Computed properties of SmLaRh2Cu2 (Imm2)

This crystal was derived from SmLaRh2Pt2 (Imm2; itself made from SmRh2 by substitution) by replacing Pt by Cu.

How was it computed?
VASP relaxed the cell in PBEsol, with PBE PAW potentials (Cu, Rh_pv, La, Sm), a 500 eV cutoff, Gaussian smearing of 0.1 eV. That geometry also served for PBE+U (our DFT code; an effective U of 6 eV on Sm f (orthogonalised atomic orbitals)). A copy was also relaxed with the machine-learned potential PET-OMat-S.

Computing times, on virtual CPUs of a shared Intel Xeon (Granite Rapids) server
Method | k-points | One run
PBEsol (VASP) | 10×10×10 | not given
PBE+U (our DFT code) | 10×10×10 | 9.6 min on 4 CPUs
PET-OMat-S | n/a | under 1 s on 1 CPU
One run is the wall time to compute the 6-atom cell from scratch, at fixed geometry with those k-points, plus any analysis of its bands, orbitals and charges, which differs between methods.

PBEsol: Without U the 4f levels lie too near the Fermi level. PBE+U: An open 4f shell can settle in one of several states, which need not be the lowest. The spins were started parallel, and another order may lie lower.

What does the calculation predict?
Formation energy (eV/atom): PBEsol gives −0.450, PET-OMat-S gives −0.495
Spin moment per atom (μB): PBEsol gives 0.96, PBE+U gives 1.02
Volume per atom (Å³): PBEsol gives 17.26, PET-OMat-S gives 18.25
Bulk modulus (GPa): PET-OMat-S gives 104

It has no band gap in PBEsol, and the states at the Fermi level are mainly Sm f. r2SCAN in our DFT code has no result, as its electronic state failed the program's own checks.

What is known of its stability?
At 0 K, PET-OMat-S finds no imaginary vibration in a supercell of 48 atoms.

Where are the atoms?
The crystal is orthorhombic (Imm2). Its primitive cell in fractional coordinates:
a, b, c = 5.303, 5.303, 5.303 Å; α, β, γ = 116.81°, 124.7°, 88.83°
Rh 0.3755 0.1253 0.7497
Rh 0.3755 0.6258 0.2503
La 0.0003 0.0003 0
Sm 0.7506 0.2506 0.5
Cu 0.8736 0.624 0.2496
Cu 0.3744 0.624 0.7504